Relaxed structures: Mg6Pt5Au

In Mg6Pt5Au, one Mg atom in 12 (next to 2 Au, 4 Mg and 6 Pt) was replaced by Ca, Ag or Sn. All runs used one cell of 24 atoms, in which the atoms and the lattice relaxed.

Mg6Pt5Au (P2/m), relaxed in r2SCAN:
{"group": "P2/m", "cell": {"a": 4.644, "b": 5.942, "c": 6.921, "beta": 98.64}, "sites": [["Au", "1e", 0.5, 0.5, 0], ["Mg", "2i", 0, 0.2449, 0], ["Mg", "4o", 0.3268, 0.2469, 0.6606], ["Pt", "1d", 0.5, 0, 0], ["Pt", "2m", 0.1693, 0, 0.3303], ["Pt", "2n", 0.168, 0.5, 0.3311]]}

Mg6Pt5Au (P2/m), relaxed in PBEsol:
{"group": "P2/m", "cell": {"a": 4.647, "b": 5.898, "c": 6.895, "beta": 97.9}, "sites": [["Au", "1e", 0.5, 0.5, 0], ["Mg", "2i", 0, 0.2453, 0], ["Mg", "4o", 0.3278, 0.2471, 0.6611], ["Pt", "1d", 0.5, 0, 0], ["Pt", "2m", 0.1686, 0, 0.3305], ["Pt", "2n", 0.1674, 0.5, 0.3314]]}

Mg6Pt5Au (P2/m), relaxed in HSE06:
{"group": "P2/m", "cell": {"a": 4.654, "b": 5.933, "c": 6.923, "beta": 98.26}, "sites": [["Au", "1e", 0.5, 0.5, 0], ["Mg", "2i", 0, 0.2445, 0], ["Mg", "4o", 0.3261, 0.2468, 0.66], ["Pt", "1d", 0.5, 0, 0], ["Pt", "2m", 0.1695, 0, 0.3301], ["Pt", "2n", 0.1682, 0.5, 0.3308]]}

Ca substituting for Mg (next to 2 Au, 4 Mg and 6 Pt) in Mg6Pt5Au (P2/m), 1 in 12, relaxed in r2SCAN:
24
Lattice="-4.6716 6.0137 -0.2013 -4.6716 -6.0137 -0.2013 3.309 0 7.0397" pbc="T T T"
Pt -6.943 -0.035 -0.285
Au -6.929 3.041 -0.282
Ca -4.672 -4.524 -0.201
Mg -4.672 -1.466 -0.201
Mg -4.672 1.469 -0.201
Mg -4.672 4.541 -0.201
Mg -6.664 -1.522 2.036
Mg -6.681 1.481 2.034
Pt -4.349 -0.001 2.089
Pt -4.361 3.005 2.092
Pt -4.322 -2.96 2.18
Mg -1.996 -1.449 2.236
Mg -2.012 1.486 2.283
Pt 0.356 -0.049 2.369
Pt -6.391 -0.049 4.269
Mg -4.038 -1.449 4.401
Mg -4.023 1.486 4.354
Pt -1.712 -2.96 4.457
Pt -1.685 -0.001 4.548
Pt -1.673 3.005 4.545
Mg 0.63 -1.522 4.601
Mg 0.647 1.481 4.603
Pt 0.909 -0.035 6.922
Au 0.895 3.041 6.919

Ca substituting for Mg (next to 2 Au, 4 Mg and 6 Pt) in Mg6Pt5Au (P2/m), 1 in 12, relaxed in PBEsol:
24
Lattice="-4.675 5.9535 -0.239 -4.675 -5.9535 -0.239 3.3675 0 7.0582" pbc="T T T"
Pt -6.954 -0.031 -0.343
Au -6.941 3.008 -0.341
Ca -4.675 -4.481 -0.239
Mg -4.675 -1.456 -0.239
Mg -4.675 1.457 -0.239
Mg -4.675 4.493 -0.239
Mg -6.654 -1.505 1.978
Mg -6.672 1.468 1.974
Pt -4.311 -2.934 2.137
Pt -4.336 0 2.052
Pt -4.348 2.975 2.056
Mg -1.983 -1.439 2.216
Mg -1.996 1.472 2.258
Pt 0.371 -0.045 2.364
Pt -6.353 -0.045 4.216
Mg -3.987 1.472 4.322
Pt -1.672 -2.934 4.444
Mg -4 -1.439 4.365
Pt -1.646 0 4.528
Pt -1.634 2.975 4.524
Mg 0.672 -1.505 4.602
Mg 0.69 1.468 4.606
Pt 0.972 -0.031 6.923
Au 0.959 3.008 6.921

Ca substituting for Mg (next to 2 Au, 4 Mg and 6 Pt) in Mg6Pt5Au (P2/m), 1 in 12, relaxed in HSE06:
24
Lattice="-4.6879 5.9946 -0.2272 -4.6879 -5.9946 -0.2272 3.3581 0 7.0759" pbc="T T T"
Pt -6.967 -0.035 -0.321
Au -6.953 3.031 -0.319
Ca -4.688 -4.512 -0.227
Mg -4.688 -1.458 -0.227
Mg -4.688 1.461 -0.227
Mg -4.688 4.527 -0.227
Mg -6.671 -1.516 2.01
Mg -6.688 1.476 2.01
Pt -4.349 -0.001 2.069
Pt -4.361 2.996 2.072
Pt -4.321 -2.95 2.159
Mg -1.987 -1.443 2.235
Mg -2.002 1.48 2.284
Pt 0.373 -0.05 2.374
Pt -6.391 -0.05 4.247
Mg -4.016 1.48 4.337
Mg -4.03 -1.443 4.386
Pt -1.697 -2.95 4.462
Pt -1.657 2.996 4.549
Mg 0.653 -1.516 4.612
Pt -1.668 -0.001 4.552
Mg 0.67 1.476 4.612
Pt 0.95 -0.035 6.942
Au 0.936 3.031 6.94

Ag substituting for Mg (next to 2 Au, 4 Mg and 6 Pt) in Mg6Pt5Au (P2/m), 1 in 12, relaxed in r2SCAN:
24
Lattice="-4.6512 5.9217 -0.2359 -4.6512 -5.9217 -0.2359 3.3463 0 7.045" pbc="T T T"
Pt -6.927 -0.021 -0.323
Au -6.924 2.972 -0.325
Ag -4.651 -4.436 -0.236
Mg -4.651 -1.511 -0.236
Mg -4.651 1.44 -0.236
Mg -4.651 4.547 -0.236
Mg -6.592 -1.48 2.005
Mg -6.596 1.459 1.995
Pt -4.257 -2.948 2.114
Pt -4.28 0.004 2.052
Pt -4.287 2.954 2.054
Mg -1.944 -1.447 2.238
Mg -1.918 1.461 2.204
Pt 0.401 -0.013 2.331
Pt -6.357 -0.013 4.243
Mg -4.012 -1.447 4.336
Mg -4.038 1.461 4.369
Pt -1.699 -2.948 4.459
Pt -1.677 0.004 4.521
Pt -1.669 2.954 4.519
Mg 0.635 -1.48 4.569
Mg 0.64 1.459 4.578
Pt 0.971 -0.021 6.896
Au 0.968 2.972 6.899

Ag substituting for Mg (next to 2 Au, 4 Mg and 6 Pt) in Mg6Pt5Au (P2/m), 1 in 12, relaxed in PBEsol:
24
Lattice="-4.6541 5.8718 -0.2729 -4.6541 -5.8718 -0.2729 3.4037 0 7.0582" pbc="T T T"
Pt -6.938 -0.017 -0.381
Au -6.936 2.944 -0.383
Ag -4.654 -4.401 -0.273
Mg -4.654 -1.502 -0.273
Mg -4.654 1.431 -0.273
Mg -4.654 4.506 -0.273
Mg -6.583 -1.466 1.944
Mg -6.586 1.448 1.936
Pt -4.268 0.004 2.015
Pt -4.276 2.93 2.017
Pt -4.247 -2.927 2.07
Mg -1.932 -1.437 2.214
Mg -1.905 1.45 2.178
Pt 0.415 -0.009 2.325
Pt -6.319 -0.009 4.188
Mg -3.972 -1.437 4.298
Mg -3.999 1.45 4.335
Pt -1.658 -2.927 4.442
Pt -1.636 0.004 4.498
Pt -1.628 2.93 4.495
Mg 0.678 -1.466 4.569
Mg 0.681 1.448 4.577
Pt 1.033 -0.017 6.893
Au 1.031 2.944 6.896

Ag substituting for Mg (next to 2 Au, 4 Mg and 6 Pt) in Mg6Pt5Au (P2/m), 1 in 12, relaxed in HSE06:
24
Lattice="-4.6607 5.917 -0.2479 -4.6607 -5.917 -0.2479 3.3704 0 7.0613" pbc="T T T"
Pt -6.939 -0.023 -0.341
Au -6.939 2.97 -0.345
Ag -4.661 -4.433 -0.248
Mg -4.661 -1.511 -0.248
Mg -4.661 1.435 -0.248
Mg -4.661 4.554 -0.248
Mg -6.598 -1.479 1.993
Pt -4.284 0.005 2.043
Mg -6.605 1.456 1.981
Pt -4.292 2.951 2.043
Pt -4.257 -2.944 2.11
Mg -1.941 -1.443 2.238
Mg -1.912 1.458 2.203
Pt 0.41 -0.015 2.339
Pt -6.361 -0.015 4.227
Mg -4.01 -1.443 4.328
Mg -4.039 1.458 4.363
Pt -1.694 -2.944 4.456
Pt -1.667 0.005 4.523
Pt -1.659 2.951 4.523
Mg 0.647 -1.479 4.572
Mg 0.654 1.456 4.584
Pt 0.988 -0.023 6.907
Au 0.988 2.97 6.91

Sn substituting for Mg (next to 2 Au, 4 Mg and 6 Pt) in Mg6Pt5Au (P2/m), 1 in 12, relaxed in r2SCAN:
24
Lattice="-4.6734 5.9585 -0.2387 -4.6734 -5.9585 -0.2387 3.366 0 7.0564" pbc="T T T"
Au -6.954 3.009 -0.349
Sn -4.673 -4.5 -0.239
Mg -4.673 -1.444 -0.239
Mg -4.673 1.449 -0.239
Mg -4.673 4.471 -0.239
Pt -2.347 -0.002 -0.114
Mg -6.659 -1.468 1.994
Mg -6.636 1.47 2.006
Pt -4.336 -2.974 2.06
Pt -4.325 -0.005 2.057
Pt -4.334 2.979 2.069
Mg -1.986 -1.475 2.242
Mg -2.002 1.473 2.248
Pt 0.343 -0.015 2.307
Mg -3.995 -1.475 4.337
Pt -6.324 -0.015 4.272
Mg -3.978 1.473 4.331
Pt -1.645 -2.974 4.519
Pt -1.656 -0.005 4.522
Pt -1.647 2.979 4.51
Mg 0.679 -1.468 4.585
Mg 0.656 1.47 4.573
Pt -3.634 -0.002 6.693
Au 0.973 3.009 6.928

Sn substituting for Mg (next to 2 Au, 4 Mg and 6 Pt) in Mg6Pt5Au (P2/m), 1 in 12, relaxed in PBEsol:
24
Lattice="-4.6829 5.8943 -0.2806 -4.6829 -5.8943 -0.2806 3.4346 0 7.0848" pbc="T T T"
Au -6.976 2.974 -0.414
Sn -4.683 -4.452 -0.281
Mg -4.683 -1.427 -0.281
Mg -4.683 1.436 -0.281
Mg -4.683 4.417 -0.281
Pt -2.349 -0.001 -0.134
Mg -6.655 -1.451 1.931
Mg -6.635 1.455 1.943
Pt -4.329 -2.942 2.021
Pt -4.314 -0.004 2.02
Pt -4.324 2.947 2.031
Mg -1.972 -1.462 2.221
Mg -1.989 1.458 2.227
Pt 0.36 -0.014 2.31
Pt -6.292 -0.014 4.214
Mg -3.959 -1.462 4.303
Mg -3.942 1.458 4.296
Pt -1.603 -2.942 4.503
Pt -1.617 -0.004 4.504
Pt -1.608 2.947 4.492
Mg 0.724 -1.451 4.593
Mg 0.704 1.455 4.581
Pt -3.582 -0.001 6.657
Au 1.045 2.974 6.938

Sn substituting for Mg (next to 2 Au, 4 Mg and 6 Pt) in Mg6Pt5Au (P2/m), 1 in 12, relaxed in HSE06:
24
Lattice="-4.6911 5.9288 -0.2684 -4.6911 -5.9288 -0.2684 3.4216 0 7.0957" pbc="T T T"
Au -6.989 2.991 -0.396
Sn -4.691 -4.479 -0.268
Mg -4.691 -1.431 -0.268
Mg -4.691 1.439 -0.268
Mg -4.691 4.446 -0.268
Pt -2.351 -0.001 -0.128
Pt -4.337 -2.96 2.035
Mg -6.667 -1.457 1.964
Pt -4.325 -0.004 2.035
Mg -6.644 1.461 1.975
Pt -4.334 2.964 2.045
Mg -1.975 -1.468 2.242
Mg -1.993 1.465 2.246
Pt 0.358 -0.013 2.311
Pt -6.319 -0.013 4.248
Mg -3.985 -1.468 4.317
Mg -3.967 1.465 4.313
Pt -1.624 -2.96 4.524
Pt -1.636 -0.004 4.524
Pt -1.627 2.964 4.514
Mg 0.707 -1.457 4.594
Mg 0.683 1.461 4.583
Pt -3.61 -0.001 6.687
Au 1.029 2.991 6.955
